Relaxed structures: V3W3N4

One point defect at a time was put into V3W3N4: V vacancy (site 2 of 3); W vacancy (site 3 of 3). The perfect cell has 40 atoms. Its lattice was held, and the atoms relaxed.

A neutral V vacancy (site 2 of 3) in V3W3N4 (P4mm), 40-atom cell, relaxed in r2SCAN:
{"group": "I4mm", "cell": {"a": 5.794, "c": 24.764}, "sites": [["N", "2a", 0, 0, 0.0855], ["N", "2a", 0, 0, 0.4126], ["N", "2a", 0, 0, 0.5871], ["N", "2a", 0, 0, 0.9123], ["N", "4b", 0, 0.5, 0.0892], ["N", "4b", 0, 0.5, 0.4138], ["N", "8c", 0.2433, 0.2433, 0.6647], ["N", "8c", 0.2484, 0.2484, 0.335], ["V", "2a", 0, 0, 0.3231], ["V", "2a", 0, 0, 0.6753], ["V", "2a", 0, 0, 0.8258], ["V", "4b", 0, 0.5, 0.1771], ["V", "4b", 0, 0.5, 0.3293], ["V", "8c", 0.2485, 0.2485, 0.4207], ["W", "2a", 0, 0, 0.4986], ["W", "2a", 0, 0, 0.9973], ["W", "4b", 0, 0.5, 0.4985], ["W", "8c", 0.2446, 0.2446, 0.7495], ["W", "8c", 0.2466, 0.2466, 0.0775]]}

A neutral V vacancy (site 2 of 3) in V3W3N4 (P4mm), 40-atom cell, relaxed in PBEsol:
{"group": "I4mm", "cell": {"a": 5.773, "c": 24.58}, "sites": [["N", "2a", 0, 0, 0.085], ["N", "2a", 0, 0, 0.4125], ["N", "2a", 0, 0, 0.5869], ["N", "2a", 0, 0, 0.9119], ["N", "4b", 0, 0.5, 0.0888], ["N", "4b", 0, 0.5, 0.4141], ["N", "8c", 0.2456, 0.2456, 0.665], ["N", "8c", 0.2487, 0.2487, 0.335], ["V", "2a", 0, 0, 0.3246], ["V", "2a", 0, 0, 0.6736], ["V", "2a", 0, 0, 0.8266], ["V", "4b", 0, 0.5, 0.1759], ["V", "4b", 0, 0.5, 0.3307], ["V", "8c", 0.2499, 0.2499, 0.9196], ["W", "2a", 0, 0, 0.4983], ["W", "2a", 0, 0, 0.9974], ["W", "4b", 0, 0.5, 0.4985], ["W", "8c", 0.245, 0.245, 0.7496], ["W", "8c", 0.2475, 0.2475, 0.0784]]}

A neutral W vacancy (site 3 of 3) in V3W3N4 (P4mm), 40-atom cell, relaxed in r2SCAN:
{"group": "I4mm", "cell": {"a": 5.794, "c": 24.764}, "sites": [["N", "2a", 0, 0, 0.0864], ["N", "2a", 0, 0, 0.4183], ["N", "2a", 0, 0, 0.5878], ["N", "2a", 0, 0, 0.9153], ["N", "4b", 0, 0.5, 0.0854], ["N", "4b", 0, 0.5, 0.4138], ["N", "8c", 0.2476, 0.2476, 0.3365], ["N", "8c", 0.2483, 0.2483, 0.1639], ["V", "2a", 0, 0, 0.1752], ["V", "2a", 0, 0, 0.6735], ["V", "4b", 0, 0.5, 0.1691], ["V", "8c", 0.2409, 0.2409, 0.423], ["V", "8c", 0.2478, 0.2478, 0.0783], ["W", "2a", 0, 0, 0.5033], ["W", "2a", 0, 0, 0.8266], ["W", "2a", 0, 0, 0.9994], ["W", "4b", 0, 0.5, 0.0005], ["W", "4b", 0, 0.5, 0.3252], ["W", "8c", 0.2454, 0.2454, 0.7487]]}

A neutral W vacancy (site 3 of 3) in V3W3N4 (P4mm), 40-atom cell, relaxed in PBEsol:
{"group": "I4mm", "cell": {"a": 5.773, "c": 24.58}, "sites": [["N", "2a", 0, 0, 0.0867], ["N", "2a", 0, 0, 0.4179], ["N", "2a", 0, 0, 0.5879], ["N", "2a", 0, 0, 0.9158], ["N", "4b", 0, 0.5, 0.085], ["N", "4b", 0, 0.5, 0.4141], ["N", "8c", 0.245, 0.245, 0.3363], ["N", "8c", 0.2485, 0.2485, 0.164], ["V", "2a", 0, 0, 0.1743], ["V", "2a", 0, 0, 0.6725], ["V", "4b", 0, 0.5, 0.1677], ["V", "8c", 0.2394, 0.2394, 0.422], ["V", "8c", 0.2477, 0.2477, 0.0794], ["W", "2a", 0, 0, 0.5032], ["W", "2a", 0, 0, 0.8284], ["W", "2a", 0, 0, 0.9993], ["W", "4b", 0, 0.5, 0.0005], ["W", "4b", 0, 0.5, 0.326], ["W", "8c", 0.2455, 0.2455, 0.7489]]}
